Relaxed structures: Ba2Sn

In Ba2Sn, every Sn atom was replaced by Si, Ge, Sb or Pb. Each began in the structure of Ba2Sn, and the atoms and the lattice relaxed within its symmetry.

Ba2Si (Pnma), relaxed in PBE (VASP):
{"group": "Pnma", "cell": {"a": 8.52, "b": 5.419, "c": 10.174}, "sites": [["Ba", "4c", 0.0205, 0.25, 0.3303], ["Ba", "4c", 0.1447, 0.25, 0.9173], ["Si", "4c", 0.2491, 0.25, 0.6016]]}

Ba2Ge (Pnma), relaxed in PBE (VASP):
{"group": "Pnma", "cell": {"a": 8.566, "b": 5.473, "c": 10.237}, "sites": [["Ba", "4c", 0.0197, 0.25, 0.3295], ["Ba", "4c", 0.1456, 0.25, 0.9167], ["Ge", "4c", 0.2491, 0.25, 0.6007]]}

Ba2Pb (Pnma), relaxed in PBE (VASP):
{"group": "Pnma", "cell": {"a": 8.889, "b": 5.784, "c": 10.822}, "sites": [["Ba", "4c", 0.0199, 0.25, 0.3203], ["Ba", "4c", 0.1552, 0.25, 0.9211], ["Pb", "4c", 0.2475, 0.25, 0.6025]]}

Ba2Pb (Pnma), held on the lattice of Ba2Sn, relaxed in PBE (VASP):
{"group": "Pnma", "cell": {"a": 8.858, "b": 5.696, "c": 10.723}, "sites": [["Ba", "4c", 0.0216, 0.25, 0.3194], ["Ba", "4c", 0.1549, 0.25, 0.9215], ["Pb", "4c", 0.248, 0.25, 0.6039]]}
